Relaxed structures: SnGe3Si10

In SnGe3Si10, every Si atom was replaced by C or Pb. Each began in the structure of SnGe3Si10, and the atoms and the lattice relaxed within its symmetry.

SnGe3Si10 (R3m), relaxed in PBEsol (VASP):
{"group": "R3m", "cell": {"a": 3.919, "c": 67.653}, "sites": [["Ge", "3a", 0, 0, 0.1829], ["Ge", "3a", 0, 0, 0.3562], ["Ge", "3a", 0, 0, 0.7827], ["Si", "3a", 0, 0, 0.0347], ["Si", "3a", 0, 0, 0.0694], ["Si", "3a", 0, 0, 0.2181], ["Si", "3a", 0, 0, 0.3207], ["Si", "3a", 0, 0, 0.4612], ["Si", "3a", 0, 0, 0.6083], ["Si", "3a", 0, 0, 0.6431], ["Si", "3a", 0, 0, 0.7471], ["Si", "3a", 0, 0, 0.8958], ["Si", "3a", 0, 0, 0.9306], ["Sn", "3a", 0, 0, 0.4993]]}

SnGe3C10 (R3m), unstable to distortion according to a learned potential, relaxed in PBEsol (VASP):
{"group": "R3m", "cell": {"a": 2.804, "c": 59.011}, "sites": [["C", "3a", 0, 0, 0.0589], ["C", "3a", 0, 0, 0.0849], ["C", "3a", 0, 0, 0.2672], ["C", "3a", 0, 0, 0.3577], ["C", "3a", 0, 0, 0.3836], ["C", "3a", 0, 0, 0.5523], ["C", "3a", 0, 0, 0.6827], ["C", "3a", 0, 0, 0.7597], ["C", "3a", 0, 0, 0.9424], ["C", "3a", 0, 0, 0.968], ["Ge", "3a", 0, 0, 0.2335], ["Ge", "3a", 0, 0, 0.6492], ["Ge", "3a", 0, 0, 0.7948], ["Sn", "3a", 0, 0, 0.5151]]}

SnGe3Pb10 (R3m), unstable to distortion according to a learned potential, relaxed in PBEsol (VASP):
{"group": "R3m", "cell": {"a": 4.641, "c": 82.005}, "sites": [["Ge", "3a", 0, 0, 0.2128], ["Ge", "3a", 0, 0, 0.6412], ["Ge", "3a", 0, 0, 0.8245], ["Pb", "3a", 0, 0, 0.0734], ["Pb", "3a", 0, 0, 0.1095], ["Pb", "3a", 0, 0, 0.246], ["Pb", "3a", 0, 0, 0.356], ["Pb", "3a", 0, 0, 0.3921], ["Pb", "3a", 0, 0, 0.5361], ["Pb", "3a", 0, 0, 0.6744], ["Pb", "3a", 0, 0, 0.791], ["Pb", "3a", 0, 0, 0.928], ["Pb", "3a", 0, 0, 0.9645], ["Sn", "3a", 0, 0, 0.5002]]}
